Tetragonal MgY3Ga2 from first principles

The starting structure is a calculated one from the Alexandria database (agm003436503).

How was it computed?
The geometry is from r2SCAN (our DFT code, 500 eV cutoff) under symmetry constraints. Values from the hybrid HSE06 (our DFT code), PBEsol (our DFT code) and the machine-learned potential PET-MAD-S 1.6 follow a separate relaxation.

Computing times, on virtual CPUs of a shared AMD EPYC server
Method | k-points | One run
r2SCAN (our DFT code) | 10×10×3 | 50 s on 1 CPU
r2SCAN (VASP) | 10×10×3 | not given
PBEsol (our DFT code) | 10×10×3 | 22 s on 1 CPU
r2SCAN+rVV10 (VASP) | 10×10×3 | not given
HSE06 (our DFT code) | 8×8×3 | 1.7 min on 4 CPUs
PET-MAD-S 1.6 | n/a | under 1 s on 1 CPU
One run is the wall time to compute the 6-atom cell from scratch, at fixed geometry with those k-points, plus any analysis of its bands, orbitals and charges, which differs between methods.

HSE06 tends to make a metal's bands too wide and its moments too large, so a GGA is often nearer to measurement. The density of states is a broadened average over interpolated bands, and can be 20% or more from the value at the Fermi level itself.

Where are the atoms?
The crystal is tetragonal (P4/mmm). Its primitive cell in fractional coordinates:
a, b, c = 3.63, 3.63, 11 Å; α, β, γ = 90°, 90°, 90°
Mg 0.5 0.5 0.5
Ga 0.5 0.5 0.1654
Ga 0.5 0.5 0.8346
Y 0 0 0
Y 0 0 0.3184
Y 0 0 0.6816

What does the calculation predict?
Property | Method and value
Formation energy (eV/atom) | r2SCAN gives −0.495, HSE06 gives −0.498, PBEsol gives −0.464, PET-MAD-S 1.6 gives −0.497
Volume per atom (Å³) | r2SCAN gives 24.16, HSE06 gives 24.13, PBEsol gives 23.33, PET-MAD-S 1.6 gives 24.26
Bulk modulus (GPa) | r2SCAN gives 59, HSE06 gives 59, PBEsol gives 60, PET-MAD-S 1.6 gives 55
Density of states at E_F (states/eV per atom) | r2SCAN gives 0.54, HSE06 gives 0.48, PBEsol gives 0.64
Shear modulus (GPa) | r2SCAN gives 36, HSE06 gives 39, PBEsol gives 34, PET-MAD-S 1.6 gives 25
Debye temperature from elasticity (K) | r2SCAN gives 307, HSE06 gives 321, PBEsol gives 297, PET-MAD-S 1.6 gives 257
Highest phonon at Γ (cm⁻¹) | HSE06 gives 231, PBEsol gives 229, PET-MAD-S 1.6 gives 225

It has no band gap in r2SCAN, and the states at the Fermi level are mainly Y d. It has none in HSE06 either.

What is known of its stability?
At 0 K, PBEsol finds no imaginary vibration at the zone centre.